Relaxed structures: HfTiSe4

The amount of Cl in HfTiSe4 was varied, by putting it in place of one Se atom (next to 3 Hf) in cells of 24 and 6 atoms. In each cell the atoms and the lattice relaxed.

HfTiSe4 (P-3m1), relaxed in optB88-vdW (CP2K):
{"group": "P-3m1", "cell": {"a": 3.671, "c": 12.336}, "sites": [["Hf", "1a", 0, 0, 0], ["Se", "2d", "1/3", "2/3", 0.3784], ["Se", "2d", "1/3", "2/3", 0.8694], ["Ti", "1b", 0, 0, 0.5]]}

Cl substituting for Se (next to 3 Hf) in HfTiSe4 (P-3m1), 6.25% Cl, relaxed in r2SCAN+D3(BJ) (VASP):
{"group": "P3m1", "cell": {"a": 7.261, "c": 12.224}, "sites": [["Cl", "1a", 0, 0, 0.123], ["Hf", "1c", "2/3", "1/3", 0.0013], ["Hf", "3d", 0.1705, 0.341, 0.9982], ["Se", "1a", 0, 0, 0.6223], ["Se", "1b", "1/3", "2/3", 0.3796], ["Se", "1b", "1/3", "2/3", 0.8659], ["Se", "3d", 0.0021, 0.501, 0.1322], ["Se", "3d", 0.331, 0.1655, 0.8705], ["Se", "3d", 0.3327, 0.1664, 0.3789], ["Se", "3d", 0.5003, 0.0006, 0.622], ["Ti", "1c", "2/3", "1/3", 0.4999], ["Ti", "3d", 0.1667, 0.3334, 0.5009]]}

Cl substituting for Se (next to 3 Hf) in HfTiSe4 (P-3m1), 6.25% Cl, relaxed in rev-vdW-DF2 (VASP):
{"group": "P3m1", "cell": {"a": 7.227, "c": 12.2}, "sites": [["Cl", "1a", 0, 0, 0.125], ["Hf", "1c", "2/3", "1/3", 0.0011], ["Hf", "3d", 0.1703, 0.3406, 0.9981], ["Se", "1a", 0, 0, 0.625], ["Se", "1b", "1/3", "2/3", 0.3773], ["Se", "1b", "1/3", "2/3", 0.863], ["Se", "3d", 0.002, 0.501, 0.1351], ["Se", "3d", 0.3313, 0.1656, 0.8671], ["Se", "3d", 0.3329, 0.1664, 0.3767], ["Se", "3d", 0.5003, 0.0005, 0.6247], ["Ti", "1c", "2/3", "1/3", 0.5003], ["Ti", "3d", 0.1666, 0.3333, 0.501]]}

Cl substituting for Se (next to 3 Hf) in HfTiSe4 (P-3m1), 6.25% Cl, relaxed in optB88-vdW (CP2K):
{"group": "P3m1", "cell": {"a": 7.302, "c": 12.35}, "sites": [["Cl", "1a", 0, 0, 0.1242], ["Hf", "1c", "2/3", "1/3", 0.0013], ["Hf", "3d", 0.1709, 0.3417, 0.9987], ["Se", "1a", 0, 0, 0.6226], ["Se", "1b", "1/3", "2/3", 0.3784], ["Se", "1b", "1/3", "2/3", 0.8662], ["Se", "3d", 0.0017, 0.5009, 0.1327], ["Se", "3d", 0.3306, 0.1653, 0.8709], ["Se", "3d", 0.3328, 0.1664, 0.3777], ["Se", "3d", 0.5003, 0.0005, 0.6224], ["Ti", "1c", "2/3", "1/3", 0.4995], ["Ti", "3d", 0.1666, 0.3333, 0.5003]]}

Cl substituting for Se (next to 3 Hf) in HfTiSe4 (P-3m1), 25% Cl, relaxed in r2SCAN+D3(BJ) (VASP):
6
Lattice="1.7816 -3.0859 0 1.7816 3.0859 0 0 0 12.2355" pbc="T T T"
Cl 1.782 -1.029 1.602
Se 1.782 1.029 4.605
Ti 0 0 6.124
Se 1.782 -1.029 7.632
Se 1.782 1.029 10.636
Hf 0 0 12.225

Cl substituting for Se (next to 3 Hf) in HfTiSe4 (P-3m1), 25% Cl, relaxed in rev-vdW-DF2 (VASP):
6
Lattice="1.7735 -3.0718 0 1.7735 3.0718 0 0 0 12.2549" pbc="T T T"
Cl 1.774 -1.024 1.616
Se 1.774 1.024 4.606
Ti 0 0 6.148
Se 1.774 -1.024 7.684
Se 1.774 1.024 10.606
Hf 0 0 12.233

Cl substituting for Se (next to 3 Hf) in HfTiSe4 (P-3m1), 25% Cl, relaxed in optB88-vdW (CP2K):
6
Lattice="1.793 -3.1056 0 1.793 3.1056 0 0 0 12.334" pbc="T T T"
Cl 1.793 -1.035 1.636
Se 1.793 1.035 4.622
Ti 0 0 6.162
Se 1.793 -1.035 7.695
Se 1.793 1.035 10.726
Hf 0 0 12.328
